Crystal record: IrTi7 (Fm-3m)

IrTi7 was derived from AgAl7 (Fm-3m) by replacing Al by Ti, then replacing Ag by Ir.

We optimised the atoms and lattice with plane-wave r2SCAN in VASP, keeping the symmetry. We then ran the hybrid HSE06 (VASP) on the result. For comparison we relaxed it with PBEsol (GPAW).

Computing times, on virtual CPUs of a shared Intel Xeon server
Method | k-points | One run
r2SCAN (VASP) | 8×8×8 | not given
r2SCAN (GPAW) | 8×8×8 | 3.3 min on 6 CPUs
PBEsol (GPAW) | 8×8×8 | 2.9 min on 2 CPUs
rMS-RPBEl (VASP) | 8×8×8 | not given
LAK (VASP) | 8×8×8 | not given
HSE06 (VASP) | 6×6×6 | not given
RPA@r2SCAN (VASP) | n/a | not given
One run is the wall time to compute the 8-atom cell from scratch, at fixed geometry with those k-points, plus any analysis of its bands, orbitals and charges, which differs between methods. HSE06 (VASP) takes its exact exchange from every second k-point along each axis. The RPA's time for a cell covers about twenty starts of its program, on the primitive cell and several k-meshes, which count as one run.

A machine-learned potential finds that this structure, once disturbed, distorts and gains at least 100 meV per atom. HSE06 tends to make a metal's bands too wide and its moments too large, so a GGA is often nearer to measurement. The density of states is a broadened average over interpolated bands, and can be 20% or more from the value at the Fermi level itself. A review of the runs doubts the density of states, as the average over energy may be far from the value at the Fermi level itself, and can even change the other way.

Formation energy (eV/atom): r2SCAN gives −0.124, PBEsol gives −0.112
Volume per atom (Å³): r2SCAN gives 16.53, PBEsol gives 15.97
Density of states at E_F (states/eV per atom): r2SCAN gives 1.77, HSE06 gives 1.14, PBEsol gives 1.76

It has no band gap in r2SCAN, and the states at the Fermi level are mainly Ti d. It has none in HSE06 either. The tight-binding model GFN1-xTB has no result, as it failed a test of convergence.

At 0 K, the machine-learned potential PET-OMAD-S finds it unstable against strain. The RPA's numerical error is about 5 meV per atom in a crystal with a clear gap and 15 in one without, or at times three times that, so it doesn't resolve smaller differences. In RPA@r2SCAN (VASP), at the r2SCAN geometry, this crystal's formation energy from the elements is −0.098 eV/atom.

The crystal is cubic (Fm-3m). Its primitive cell in JSON:
{"lattice_angstrom": [[0.0, 4.0441, 4.0441], [4.0441, 0.0, 4.0441], [4.0441, 4.0441, 0.0]], "species": ["Ti", "Ti", "Ti", "Ti", "Ti", "Ti", "Ti", "Ir"], "fractional": [[0.5, 0.5, 0.5], [0.5, 0.0, 0.0], [0.5, 0.0, 0.5], [0.0, 0.5, 0.5], [0.0, 0.5, 0.0], [0.5, 0.5, 0.0], [0.0, 0.0, 0.5], [0.0, 0.0, 0.0]]}